Relaxed structures: Ga6PAs4Sb

In Ga6PAs4Sb, every Ga atom was replaced by Al or In. Each began in the structure of Ga6PAs4Sb, and the atoms and the lattice relaxed within its symmetry.

Ga6PAs4Sb (P3m1), relaxed in rSCAN (GPAW):
{"group": "P3m1", "cell": {"a": 4.031, "c": 19.979}, "sites": [["As", "1b", "1/3", "2/3", 0.1296], ["As", "1b", "1/3", "2/3", 0.4593], ["As", "1c", "2/3", "1/3", 0.2944], ["As", "1c", "2/3", "1/3", 0.624], ["Ga", "1b", "1/3", "2/3", 0.0066], ["Ga", "1b", "1/3", "2/3", 0.3357], ["Ga", "1b", "1/3", "2/3", 0.6655], ["Ga", "1c", "2/3", "1/3", 0.1707], ["Ga", "1c", "2/3", "1/3", 0.5005], ["Ga", "1c", "2/3", "1/3", 0.8221], ["P", "1b", "1/3", "2/3", 0.7851], ["Sb", "1c", "2/3", "1/3", 0.9545]]}

Ga6PAs4Sb (P3m1), relaxed in LDA (SIESTA):
{"group": "P3m1", "cell": {"a": 4.004, "c": 19.84}, "sites": [["As", "1b", "1/3", "2/3", 0.1297], ["As", "1b", "1/3", "2/3", 0.4595], ["As", "1c", "2/3", "1/3", 0.2946], ["As", "1c", "2/3", "1/3", 0.6243], ["Ga", "1b", "1/3", "2/3", 0.0069], ["Ga", "1b", "1/3", "2/3", 0.3359], ["Ga", "1b", "1/3", "2/3", 0.6657], ["Ga", "1c", "2/3", "1/3", 0.1708], ["Ga", "1c", "2/3", "1/3", 0.5007], ["Ga", "1c", "2/3", "1/3", 0.8211], ["P", "1b", "1/3", "2/3", 0.7851], ["Sb", "1c", "2/3", "1/3", 0.9538]]}

Al6PAs4Sb (P3m1), relaxed in rSCAN (GPAW):
{"group": "P3m1", "cell": {"a": 4.035, "c": 19.969}, "sites": [["Al", "1b", "1/3", "2/3", 0.0074], ["Al", "1b", "1/3", "2/3", 0.3359], ["Al", "1b", "1/3", "2/3", 0.6652], ["Al", "1c", "2/3", "1/3", 0.1714], ["Al", "1c", "2/3", "1/3", 0.5004], ["Al", "1c", "2/3", "1/3", 0.8204], ["As", "1b", "1/3", "2/3", 0.1307], ["As", "1b", "1/3", "2/3", 0.4595], ["As", "1c", "2/3", "1/3", 0.295], ["As", "1c", "2/3", "1/3", 0.624], ["P", "1b", "1/3", "2/3", 0.7846], ["Sb", "1c", "2/3", "1/3", 0.9535]]}

Al6PAs4Sb (P3m1), relaxed in LDA (SIESTA):
{"group": "P3m1", "cell": {"a": 4.02, "c": 19.876}, "sites": [["Al", "1b", "1/3", "2/3", 0.0073], ["Al", "1b", "1/3", "2/3", 0.3359], ["Al", "1b", "1/3", "2/3", 0.6653], ["Al", "1c", "2/3", "1/3", 0.1713], ["Al", "1c", "2/3", "1/3", 0.5004], ["Al", "1c", "2/3", "1/3", 0.8203], ["As", "1b", "1/3", "2/3", 0.1307], ["As", "1b", "1/3", "2/3", 0.4596], ["As", "1c", "2/3", "1/3", 0.2951], ["As", "1c", "2/3", "1/3", 0.6241], ["P", "1b", "1/3", "2/3", 0.7848], ["Sb", "1c", "2/3", "1/3", 0.9532]]}

In6PAs4Sb (P3m1), relaxed in rSCAN (GPAW):
{"group": "P3m1", "cell": {"a": 4.327, "c": 21.418}, "sites": [["As", "1b", "1/3", "2/3", 0.13], ["As", "1b", "1/3", "2/3", 0.4594], ["As", "1c", "2/3", "1/3", 0.2947], ["As", "1c", "2/3", "1/3", 0.6241], ["In", "1b", "1/3", "2/3", 0.0071], ["In", "1b", "1/3", "2/3", 0.3358], ["In", "1b", "1/3", "2/3", 0.6652], ["In", "1c", "2/3", "1/3", 0.171], ["In", "1c", "2/3", "1/3", 0.5004], ["In", "1c", "2/3", "1/3", 0.8214], ["P", "1b", "1/3", "2/3", 0.7853], ["Sb", "1c", "2/3", "1/3", 0.9537]]}

In6PAs4Sb (P3m1), relaxed in LDA (SIESTA):
{"group": "P3m1", "cell": {"a": 4.298, "c": 21.259}, "sites": [["As", "1b", "1/3", "2/3", 0.1298], ["As", "1b", "1/3", "2/3", 0.4595], ["As", "1c", "2/3", "1/3", 0.2946], ["As", "1c", "2/3", "1/3", 0.6242], ["In", "1b", "1/3", "2/3", 0.0068], ["In", "1b", "1/3", "2/3", 0.3357], ["In", "1b", "1/3", "2/3", 0.6653], ["In", "1c", "2/3", "1/3", 0.1709], ["In", "1c", "2/3", "1/3", 0.5004], ["In", "1c", "2/3", "1/3", 0.8216], ["P", "1b", "1/3", "2/3", 0.7855], ["Sb", "1c", "2/3", "1/3", 0.9535]]}

Al6PAs4Sb (P3m1), held on the lattice of Ga6PAs4Sb, relaxed in rSCAN (GPAW):
{"group": "P3m1", "cell": {"a": 4.031, "c": 19.98}, "sites": [["Al", "1b", "1/3", "2/3", 0.0075], ["Al", "1b", "1/3", "2/3", 0.336], ["Al", "1b", "1/3", "2/3", 0.6652], ["Al", "1c", "2/3", "1/3", 0.1714], ["Al", "1c", "2/3", "1/3", 0.5005], ["Al", "1c", "2/3", "1/3", 0.8204], ["As", "1b", "1/3", "2/3", 0.1307], ["As", "1b", "1/3", "2/3", 0.4595], ["As", "1c", "2/3", "1/3", 0.295], ["As", "1c", "2/3", "1/3", 0.6239], ["P", "1b", "1/3", "2/3", 0.7846], ["Sb", "1c", "2/3", "1/3", 0.9534]]}

Al6PAs4Sb (P3m1), held on the lattice of Ga6PAs4Sb, relaxed in LDA (SIESTA):
{"group": "P3m1", "cell": {"a": 4.004, "c": 19.841}, "sites": [["Al", "1b", "1/3", "2/3", 0.0074], ["Al", "1b", "1/3", "2/3", 0.336], ["Al", "1b", "1/3", "2/3", 0.6653], ["Al", "1c", "2/3", "1/3", 0.1713], ["Al", "1c", "2/3", "1/3", 0.5005], ["Al", "1c", "2/3", "1/3", 0.8203], ["As", "1b", "1/3", "2/3", 0.1306], ["As", "1b", "1/3", "2/3", 0.4596], ["As", "1c", "2/3", "1/3", 0.295], ["As", "1c", "2/3", "1/3", 0.6241], ["P", "1b", "1/3", "2/3", 0.7848], ["Sb", "1c", "2/3", "1/3", 0.9531]]}
